Relaxed structures: Ge3Si3N8

One point defect at a time was put into Ge3Si3N8: N vacancy (next to 3 Ge); Ge interstitial; H interstitial. The perfect cell has 28 atoms. Its lattice was held, and the atoms relaxed.

A neutral N vacancy (next to 3 Ge) in Ge3Si3N8 (P-6), 28-atom cell, spin-polarized, relaxed in PBEsol (GPAW):
{"group": "P-6", "cell": {"a": 7.864, "c": 6.013}, "sites": [["Ge", "3j", 0.3963, 0.2269, 0], ["Ge", "3k", 0.4167, 0.2371, 0.5], ["N", "1e", "2/3", "1/3", 0], ["N", "2h", "1/3", "2/3", 0.2501], ["N", "3j", 0.0426, 0.3437, 0], ["N", "3k", 0.0401, 0.3435, 0.5], ["N", "6l", 0.318, 0.2991, 0.2518], ["Si", "6l", 0.1763, 0.4134, 0.2513]]}

A neutral H interstitial in Ge3Si3N8 (P-6), 28-atom cell, relaxed in PBEsol (GPAW):
{"group": "P3", "cell": {"a": 7.864, "c": 6.013}, "sites": [["Ge", "3d", 0.0511, 0.5561, 0.9215], ["Ge", "3d", 0.0619, 0.5616, 0.4199], ["H", "1b", "1/3", "2/3", 0.7133], ["N", "1a", 0, 0, 0.1723], ["N", "1a", 0, 0, 0.6696], ["N", "1b", "1/3", "2/3", 0.4272], ["N", "1b", "1/3", "2/3", 0.8925], ["N", "3d", 0.319, 0.0246, 0.4204], ["N", "3d", 0.3195, 0.0297, 0.9213], ["N", "3d", 0.3649, 0.3466, 0.1728], ["N", "3d", 0.3683, 0.3465, 0.6682], ["Si", "3d", 0.2505, 0.0924, 0.1723], ["Si", "3d", 0.2512, 0.0927, 0.6692]]}
